Relaxed structures: PbMgSe2

In PbMgSe2, every Pb atom was replaced by Zn or Sn. Each began in the structure of PbMgSe2, and the atoms and the lattice relaxed within its symmetry.

PbMgSe2 (Pmc21), unstable to distortion according to a learned potential, relaxed in PBEsol (VASP):
{"group": "Pmc2_1", "cell": {"a": 4.33, "b": 9.018, "c": 6.182}, "sites": [["Mg", "2a", 0, 0.347, 0.9787], ["Pb", "2b", 0.5, 0.1684, 0.4513], ["Se", "2a", 0, 0.3703, 0.403], ["Se", "2b", 0.5, 0.1957, 0.9187]]}

PbMgSe2 (Pmc21), unstable to distortion according to a learned potential, relaxed in r2SCAN (VASP):
{"group": "Pmc2_1", "cell": {"a": 4.282, "b": 9.083, "c": 6.495}, "sites": [["Mg", "2a", 0, 0.3511, 0.989], ["Pb", "2b", 0.5, 0.1735, 0.4692], ["Se", "2a", 0, 0.3735, 0.3878], ["Se", "2b", 0.5, 0.2064, 0.9057]]}

SnMgSe2 (Pmc21), unstable to distortion according to a learned potential, relaxed in HSE06 (VASP):
{"group": "Pmc2_1", "cell": {"a": 4.165, "b": 9.672, "c": 6.447}, "sites": [["Mg", "2a", 0, 0.3642, 0.9862], ["Se", "2a", 0, 0.3735, 0.3926], ["Se", "2b", 0.5, 0.2285, 0.8918], ["Sn", "2b", 0.5, 0.1926, 0.4811]]}

SnMgSe2 (Pmc21), unstable to distortion according to a learned potential, relaxed in PBEsol (VASP):
{"group": "Pmc2_1", "cell": {"a": 4.173, "b": 9.27, "c": 6.164}, "sites": [["Mg", "2a", 0, 0.3525, 0.9762], ["Se", "2a", 0, 0.3703, 0.4038], ["Se", "2b", 0.5, 0.2011, 0.9064], ["Sn", "2b", 0.5, 0.177, 0.4652]]}

SnMgSe2 (Pmc21), unstable to distortion according to a learned potential, relaxed in r2SCAN (VASP):
{"group": "Pmc2_1", "cell": {"a": 4.152, "b": 9.597, "c": 6.474}, "sites": [["Mg", "2a", 0, 0.3638, 0.9876], ["Se", "2a", 0, 0.3728, 0.3914], ["Se", "2b", 0.5, 0.2277, 0.891], ["Sn", "2b", 0.5, 0.1895, 0.4818]]}

SnMgSe2 (Pmc21), held on the lattice of PbMgSe2, relaxed in HSE06 (VASP):
{"group": "Pmc2_1", "cell": {"a": 4.299, "b": 9.125, "c": 6.463}, "sites": [["Mg", "2a", 0, 0.3584, 0.9878], ["Se", "2a", 0, 0.3665, 0.392], ["Se", "2b", 0.5, 0.2242, 0.8915], ["Sn", "2b", 0.5, 0.1818, 0.4805]]}

SnMgSe2 (Pmc21), held on the lattice of PbMgSe2, relaxed in PBEsol (VASP):
{"group": "Pmc2_1", "cell": {"a": 4.332, "b": 9.02, "c": 6.176}, "sites": [["Mg", "2a", 0, 0.3507, 0.977], ["Se", "2a", 0, 0.3657, 0.4035], ["Se", "2b", 0.5, 0.2046, 0.9064], ["Sn", "2b", 0.5, 0.1747, 0.4648]]}

SnMgSe2 (Pmc21), held on the lattice of PbMgSe2, relaxed in r2SCAN (VASP):
{"group": "Pmc2_1", "cell": {"a": 4.283, "b": 9.085, "c": 6.493}, "sites": [["Mg", "2a", 0, 0.3589, 0.9893], ["Se", "2a", 0, 0.366, 0.3906], ["Se", "2b", 0.5, 0.2255, 0.8903], ["Sn", "2b", 0.5, 0.1796, 0.4815]]}
